Relaxed structures: BaCu6As2

In BaCu6As2, one As atom in 8 was replaced by P or Ge. All runs used one cell of 36 atoms, in which the atoms and the lattice relaxed.

BaCu6As2 (P4/mmm), relaxed in PBEsol:
{"group": "P4/mmm", "cell": {"a": 4.127, "c": 8.632}, "sites": [["As", "2h", 0.5, 0.5, 0.1967], ["Ba", "1a", 0, 0, 0], ["Cu", "1b", 0, 0, 0.5], ["Cu", "1d", 0.5, 0.5, 0.5], ["Cu", "4i", 0, 0.5, 0.3391]]}

BaCu6As2 (P4/mmm), relaxed in r2SCAN+SOC:
{"group": "P4/mmm", "cell": {"a": 4.16, "c": 8.791}, "sites": [["As", "2h", 0.5, 0.5, 0.2029], ["Ba", "1a", 0, 0, 0], ["Cu", "1b", 0, 0, 0.5], ["Cu", "1d", 0.5, 0.5, 0.5], ["Cu", "4i", 0, 0.5, 0.3427]]}

BaCu6As2 (P4/mmm), relaxed in HSE06:
{"group": "P4/mmm", "cell": {"a": 4.235, "c": 8.702}, "sites": [["As", "2h", 0.5, 0.5, 0.2018], ["Ba", "1a", 0, 0, 0], ["Cu", "1b", 0, 0, 0.5], ["Cu", "1d", 0.5, 0.5, 0.5], ["Cu", "4i", 0, 0.5, 0.3369]]}

BaCu6As2 (P4/mmm), relaxed in HSEsol:
{"group": "P4/mmm", "cell": {"a": 4.173, "c": 8.599}, "sites": [["As", "2h", 0.5, 0.5, 0.2008], ["Ba", "1a", 0, 0, 0], ["Cu", "1b", 0, 0, 0.5], ["Cu", "1d", 0.5, 0.5, 0.5], ["Cu", "4i", 0, 0.5, 0.3376]]}

P substituting for As in BaCu6As2 (P4/mmm), 1 in 8, relaxed in r2SCAN:
{"group": "I4mm", "cell": {"a": 8.297, "c": 17.563}, "sites": [["As", "2a", 0, 0, 0.1487], ["As", "2a", 0, 0, 0.6489], ["As", "2a", 0, 0, 0.85], ["As", "4b", 0, 0.5, 0.1491], ["As", "4b", 0, 0.5, 0.3515], ["Ba", "8c", 0.2477, 0.2477, 0.2507], ["Cu", "2a", 0, 0, 0.0002], ["Cu", "2a", 0, 0, 0.5005], ["Cu", "4b", 0, 0.5, 0.499], ["Cu", "8c", 0.2494, 0.2494, 0.4997], ["Cu", "8d", 0, 0.2464, 0.4194], ["Cu", "8d", 0, 0.249, 0.921], ["Cu", "8d", 0, 0.2506, 0.0785], ["Cu", "8d", 0, 0.2506, 0.5792], ["P", "2a", 0, 0, 0.3586]]}

P substituting for As in BaCu6As2 (P4/mmm), 1 in 8, relaxed in PBEsol:
{"group": "I4mm", "cell": {"a": 8.229, "c": 17.26}, "sites": [["As", "2a", 0, 0, 0.1512], ["As", "2a", 0, 0, 0.6525], ["As", "2a", 0, 0, 0.8467], ["As", "4b", 0, 0.5, 0.1522], ["As", "4b", 0, 0.5, 0.3484], ["Ba", "8c", 0.247, 0.247, 0.2507], ["Cu", "2a", 0, 0, 0.0002], ["Cu", "2a", 0, 0, 0.5004], ["Cu", "4b", 0, 0.5, 0.4989], ["Cu", "8c", 0.2494, 0.2494, 0.4997], ["Cu", "8d", 0, 0.2467, 0.4177], ["Cu", "8d", 0, 0.2489, 0.9191], ["Cu", "8d", 0, 0.2504, 0.5811], ["Cu", "8d", 0, 0.2508, 0.0802], ["P", "2a", 0, 0, 0.3559]]}

P substituting for As in BaCu6As2 (P4/mmm), 1 in 8, relaxed in r2SCAN+SOC:
{"group": "I4mm", "cell": {"a": 8.296, "c": 17.567}, "sites": [["As", "2a", 0, 0, 0.1488], ["As", "2a", 0, 0, 0.649], ["As", "2a", 0, 0, 0.8502], ["As", "4b", 0, 0.5, 0.149], ["As", "4b", 0, 0.5, 0.3514], ["Ba", "8c", 0.2477, 0.2477, 0.2507], ["Cu", "2a", 0, 0, 0.0001], ["Cu", "2a", 0, 0, 0.5004], ["Cu", "4b", 0, 0.5, 0.4991], ["Cu", "8c", 0.2494, 0.2494, 0.4997], ["Cu", "8d", 0, 0.2466, 0.4194], ["Cu", "8d", 0, 0.2491, 0.921], ["Cu", "8d", 0, 0.2504, 0.0785], ["Cu", "8d", 0, 0.2504, 0.5791], ["P", "2a", 0, 0, 0.3587]]}

P substituting for As in BaCu6As2 (P4/mmm), 1 in 8, relaxed in HSE06:
{"group": "I4mm", "cell": {"a": 8.442, "c": 17.412}, "sites": [["As", "2a", 0, 0, 0.1492], ["As", "2a", 0, 0, 0.6492], ["As", "2a", 0, 0, 0.8497], ["As", "4b", 0, 0.5, 0.1497], ["As", "4b", 0, 0.5, 0.3511], ["Ba", "8c", 0.2479, 0.2479, 0.2504], ["Cu", "2a", 0, 0, 0.0004], ["Cu", "2a", 0, 0, 0.5005], ["Cu", "4b", 0, 0.5, 0.499], ["Cu", "8c", 0.2494, 0.2494, 0.4997], ["Cu", "8d", 0, 0.2463, 0.4165], ["Cu", "8d", 0, 0.249, 0.9182], ["Cu", "8d", 0, 0.2506, 0.0814], ["Cu", "8d", 0, 0.2508, 0.5821], ["P", "2a", 0, 0, 0.3579]]}

P substituting for As in BaCu6As2 (P4/mmm), 1 in 8, relaxed in HSEsol:
{"group": "I4mm", "cell": {"a": 8.32, "c": 17.195}, "sites": [["As", "2a", 0, 0, 0.1497], ["As", "2a", 0, 0, 0.6499], ["As", "2a", 0, 0, 0.8491], ["As", "4b", 0, 0.5, 0.1502], ["As", "4b", 0, 0.5, 0.3505], ["Ba", "8c", 0.2478, 0.2478, 0.2505], ["Cu", "2a", 0, 0, 0.0003], ["Cu", "2a", 0, 0, 0.5005], ["Cu", "4b", 0, 0.5, 0.4991], ["Cu", "8c", 0.2494, 0.2494, 0.4997], ["Cu", "8d", 0, 0.2465, 0.4169], ["Cu", "8d", 0, 0.249, 0.9186], ["Cu", "8d", 0, 0.2505, 0.081], ["Cu", "8d", 0, 0.2506, 0.5817], ["P", "2a", 0, 0, 0.3573]]}

Ge substituting for As in BaCu6As2 (P4/mmm), 1 in 8, relaxed in r2SCAN:
{"group": "I4mm", "cell": {"a": 8.318, "c": 17.618}, "sites": [["As", "2a", 0, 0, 0.1504], ["As", "2a", 0, 0, 0.6485], ["As", "2a", 0, 0, 0.8517], ["As", "4b", 0, 0.5, 0.1476], ["As", "4b", 0, 0.5, 0.3525], ["Ba", "8c", 0.2491, 0.2491, 0.7495], ["Cu", "2a", 0, 0, 0.4995], ["Cu", "2a", 0, 0, 0.9997], ["Cu", "4b", 0, 0.5, 0.0006], ["Cu", "8c", 0.2494, 0.2494, 0.4997], ["Cu", "8d", 0, 0.2484, 0.0784], ["Cu", "8d", 0, 0.2493, 0.5784], ["Cu", "8d", 0, 0.2498, 0.9218], ["Cu", "8d", 0, 0.2499, 0.4212], ["Ge", "2a", 0, 0, 0.3528]]}

Ge substituting for As in BaCu6As2 (P4/mmm), 1 in 8, relaxed in PBEsol:
{"group": "I4mm", "cell": {"a": 8.258, "c": 17.277}, "sites": [["As", "2a", 0, 0, 0.154], ["As", "2a", 0, 0, 0.6516], ["As", "2a", 0, 0, 0.8489], ["As", "4b", 0, 0.5, 0.1507], ["As", "4b", 0, 0.5, 0.3492], ["Ba", "8c", 0.2486, 0.2486, 0.7495], ["Cu", "2a", 0, 0, 0.4995], ["Cu", "2a", 0, 0, 0.9997], ["Cu", "4b", 0, 0.5, 0.0006], ["Cu", "8c", 0.2493, 0.2493, 0.4997], ["Cu", "8d", 0, 0.2482, 0.0803], ["Cu", "8d", 0, 0.2493, 0.5803], ["Cu", "8d", 0, 0.2499, 0.4193], ["Cu", "8d", 0, 0.2501, 0.9201], ["Ge", "2a", 0, 0, 0.3487]]}

Ge substituting for As in BaCu6As2 (P4/mmm), 1 in 8, relaxed in r2SCAN+SOC:
{"group": "I4mm", "cell": {"a": 8.318, "c": 17.618}, "sites": [["As", "2a", 0, 0, 0.1505], ["As", "2a", 0, 0, 0.6484], ["As", "2a", 0, 0, 0.8517], ["As", "4b", 0, 0.5, 0.1476], ["As", "4b", 0, 0.5, 0.3526], ["Ba", "8c", 0.249, 0.249, 0.7495], ["Cu", "2a", 0, 0, 0.4995], ["Cu", "2a", 0, 0, 0.9997], ["Cu", "4b", 0, 0.5, 0.0006], ["Cu", "8c", 0.2494, 0.2494, 0.4997], ["Cu", "8d", 0, 0.2484, 0.0784], ["Cu", "8d", 0, 0.2493, 0.5784], ["Cu", "8d", 0, 0.2498, 0.4212], ["Cu", "8d", 0, 0.2498, 0.9219], ["Ge", "2a", 0, 0, 0.3527]]}

Ge substituting for As in BaCu6As2 (P4/mmm), 1 in 8, relaxed in HSE06:
{"group": "I4mm", "cell": {"a": 8.483, "c": 17.376}, "sites": [["As", "2a", 0, 0, 0.1513], ["As", "2a", 0, 0, 0.6497], ["As", "2a", 0, 0, 0.8519], ["As", "4b", 0, 0.5, 0.1478], ["As", "4b", 0, 0.5, 0.3522], ["Ba", "8c", 0.2487, 0.2487, 0.7493], ["Cu", "2a", 0, 0, 0.4998], ["Cu", "2a", 0, 0, 0.9999], ["Cu", "4b", 0, 0.5, 0.0007], ["Cu", "8c", 0.2494, 0.2494, 0.4995], ["Cu", "8d", 0, 0.2483, 0.0814], ["Cu", "8d", 0, 0.2489, 0.581], ["Cu", "8d", 0, 0.2496, 0.4185], ["Cu", "8d", 0, 0.25, 0.9189], ["Ge", "2a", 0, 0, 0.3512]]}

Ge substituting for As in BaCu6As2 (P4/mmm), 1 in 8, relaxed in HSEsol:
{"group": "I4mm", "cell": {"a": 8.361, "c": 17.166}, "sites": [["As", "2a", 0, 0, 0.1522], ["As", "2a", 0, 0, 0.6499], ["As", "2a", 0, 0, 0.8513], ["As", "4b", 0, 0.5, 0.1483], ["As", "4b", 0, 0.5, 0.3516], ["Ba", "8c", 0.2484, 0.2484, 0.7492], ["Cu", "2a", 0, 0, 0.4997], ["Cu", "2a", 0, 0, 0.9999], ["Cu", "4b", 0, 0.5, 0.0007], ["Cu", "8c", 0.2497, 0.2497, 0.4996], ["Cu", "8d", 0, 0.2481, 0.0812], ["Cu", "8d", 0, 0.249, 0.5805], ["Cu", "8d", 0, 0.2497, 0.4191], ["Cu", "8d", 0, 0.2501, 0.9192], ["Ge", "2a", 0, 0, 0.3508]]}
